Relaxed structures: InPbClI2

Sheets with different numbers of (010) layers were taken from layered InPbClI2, stacked as in the bulk. Indices refer to the conventional cell of the ordered crystal (Cmcm). Each sheet stands free in vacuum, and its atoms and in-plane lattice relaxed.

InPbClI2 (Cmcm), relaxed in rVV10:
{"group": "Cmcm", "cell": {"a": 4.642, "b": 14.965, "c": 10.873}, "sites": [["Cl", "4c", 0, 0.0759, 0.25], ["I", "8f", 0, 0.3545, 0.0628], ["In", "4c", 0, 0.2792, 0.75], ["Pb", "4a", 0, 0, 0]]}

A sheet of InPbClI2 (Cmcm), 1 layer, relaxed in r2SCAN+rVV10:
10
Lattice="10.9005 0 0 0 4.4729 0 0 0 19.6074" pbc="T T F"
In 2.725 2.236 6.745
I 6.008 2.236 7.58
I 10.343 2.236 7.58
Cl 2.725 0 8.71
Pb 0 0 9.804
Pb 5.45 0 9.804
Cl 8.175 0 10.898
I 0.557 2.236 12.027
I 4.893 2.236 12.027
In 8.175 2.236 12.863

A sheet of InPbClI2 (Cmcm), 1 layer, relaxed in rVV10:
10
Lattice="10.9618 0 0 0 4.5287 0 0 0 19.6074" pbc="T T F"
In 2.74 2.264 6.719
I 6.082 2.264 7.551
I 10.361 2.264 7.551
Cl 2.74 0 8.701
Pb 0 0 9.804
Pb 5.481 0 9.804
Cl 8.221 0 10.906
I 0.601 2.264 12.057
I 4.88 2.264 12.057
In 8.221 2.264 12.889

A sheet of InPbClI2 (Cmcm), 2 layers, relaxed in r2SCAN+rVV10:
20
Lattice="10.8306 0 0 0 4.5152 0 0 0 27.0904" pbc="T T F"
In 2.708 2.258 6.791
I 6.007 2.258 7.569
I 10.239 2.258 7.569
Cl 2.708 0 8.717
Pb 5.508 0 9.766
Pb 10.738 0 9.766
Cl 8.123 0 10.947
I 0.653 2.258 11.946
I 4.762 2.258 11.946
In 8.123 2.258 13.197
In 2.708 0 13.894
I 6.068 0 15.144
I 10.178 0 15.144
Cl 2.708 2.258 16.143
Pb 0.093 2.258 17.325
Pb 5.323 2.258 17.325
Cl 8.123 2.258 18.374
I 0.592 0 19.522
I 4.824 0 19.522
In 8.123 0 20.299

A sheet of InPbClI2 (Cmcm), 2 layers, relaxed in rVV10:
20
Lattice="10.9403 0 0 0 4.5821 0 0 0 27.0904" pbc="T T F"
In 2.735 2.291 6.826
I 6.106 2.291 7.537
I 10.304 2.291 7.537
Cl 2.735 0 8.768
Pb 5.58 0 9.762
Pb 10.83 0 9.762
Cl 8.205 0 10.981
I 0.669 2.291 11.958
I 4.801 2.291 11.958
In 8.205 2.291 13.233
In 2.735 0 13.857
I 6.14 0 15.132
I 10.271 0 15.132
Cl 2.735 2.291 16.11
Pb 0.11 2.291 17.328
Pb 5.36 2.291 17.328
Cl 8.205 2.291 18.323
I 0.636 0 19.553
I 4.834 0 19.553
In 8.205 0 20.264

A sheet of InPbClI2 (Cmcm), 3 layers, relaxed in r2SCAN+rVV10:
30
Lattice="10.8005 0 0 0 4.5393 0 0 0 34.5733" pbc="T T F"
In 2.7 2.27 6.78
I 5.988 2.27 7.583
I 10.213 2.27 7.583
Cl 2.7 0 8.7
Pb 5.479 0 9.771
Pb 10.721 0 9.771
Cl 8.1 0 10.953
I 0.654 2.27 11.941
I 4.746 2.27 11.941
In 8.1 2.27 13.142
In 2.7 0 13.969
I 6.057 0 15.118
I 10.144 0 15.118
Cl 2.7 2.27 16.167
Pb 0 2.27 17.287
Pb 5.4 2.27 17.287
Cl 8.1 2.27 18.406
I 0.657 0 19.455
I 4.744 0 19.455
In 8.1 0 20.604
In 2.7 2.27 21.431
I 6.055 2.27 22.632
I 10.146 2.27 22.632
Cl 2.7 0 23.62
Pb 0.079 0 24.802
Pb 5.321 0 24.802
Cl 8.1 0 25.873
I 0.588 2.27 26.99
I 4.812 2.27 26.99
In 8.1 2.27 27.793

A sheet of InPbClI2 (Cmcm), 3 layers, relaxed in rVV10:
30
Lattice="10.9149 0 0 0 4.6095 0 0 0 34.5733" pbc="T T F"
In 2.729 2.305 6.818
I 6.088 2.305 7.565
I 10.284 2.305 7.565
Cl 2.729 0 8.749
Pb 5.549 0 9.778
Pb 10.823 0 9.778
Cl 8.186 0 10.984
I 0.68 2.305 11.964
I 4.778 2.305 11.964
In 8.186 2.305 13.178
In 2.729 0 13.952
I 6.138 0 15.101
I 10.235 0 15.101
Cl 2.729 2.305 16.166
Pb 0 2.305 17.287
Pb 5.457 2.305 17.287
Cl 8.186 2.305 18.408
I 0.68 0 19.472
I 4.777 0 19.472
In 8.186 0 20.621
In 2.729 2.305 21.396
I 6.137 2.305 22.609
I 10.235 2.305 22.609
Cl 2.729 0 23.589
Pb 0.092 0 24.795
Pb 5.365 0 24.795
Cl 8.186 0 25.824
I 0.631 2.305 27.008
I 4.826 2.305 27.008
In 8.186 2.305 27.755
